Crystal record: Ba3Lu2O7 (I4/mmm)

The starting structure is a calculated one from the Alexandria database (agm002175456).

Structure relaxed by r2SCAN in a DFT program. Relaxed separately: the hybrid HSE06 and PBEsol.

Computing times, on virtual CPUs of a shared AMD EPYC server
Method | k-points | One run
r2SCAN | 8×8×8 | 2 min on 1 CPU
PBEsol | 8×8×8 | 84 s on 1 CPU
r2SCAN+D3(BJ)-ATM | 8×8×8 | 71 s on 1 CPU
HSE06 | 8×8×8 | 54 s on 16 CPUs
One run is the wall time to compute the 12-atom cell from scratch, at fixed geometry with those k-points, plus any analysis of its bands, orbitals and charges, which differs between methods.

HSE06 tends to make a metal's bands too wide and its moments too large, so a GGA is often nearer to measurement. The density of states is a broadened average over interpolated bands, and can be 20% or more from the value at the Fermi level itself.

The crystal is tetragonal (I4/mmm). Its primitive cell in fractional coordinates:
a, b, c = 4.28, 4.28, 11.343 Å; α, β, γ = 100.87°, 79.13°, 90°
O 0.5 0.5 0
O 0.3028 0.6972 0.3943
O 0.6972 0.3028 0.6057
O 0.5975 0.9025 0.805
O 0.4025 0.0975 0.195
O 0.0975 0.4025 0.805
O 0.9025 0.5975 0.195
Ba 0 0 0
Ba 0.1846 0.8154 0.6308
Ba 0.8154 0.1846 0.3692
Lu 0.4019 0.5981 0.1963
Lu 0.5981 0.4019 0.8037

At 0 K, r2SCAN finds no imaginary vibration at the zone centre, though the machine-learned potential MACE-MPA-0 finds it unstable, with imaginary vibration in a supercell of 48 atoms (down to 57i cm⁻¹).

Property | r2SCAN | HSE06 | PBEsol
Formation energy (eV/atom) | −2.999 | −2.648 | −2.820
Volume per atom (Å³) | 16.69 | 16.87 | 16.33
Bulk modulus (GPa) | n/a | 98 | 104
Density of states within 0.4 eV of E_F (states/eV per atom) | 0.87 | 0.68 | 0.86
Shear modulus (GPa) | n/a | 42 | 53
Debye temperature from elasticity (K) | n/a | 313 | 351

It has no band gap in r2SCAN, and the states at the Fermi level are mainly O p. It has none in HSE06 either.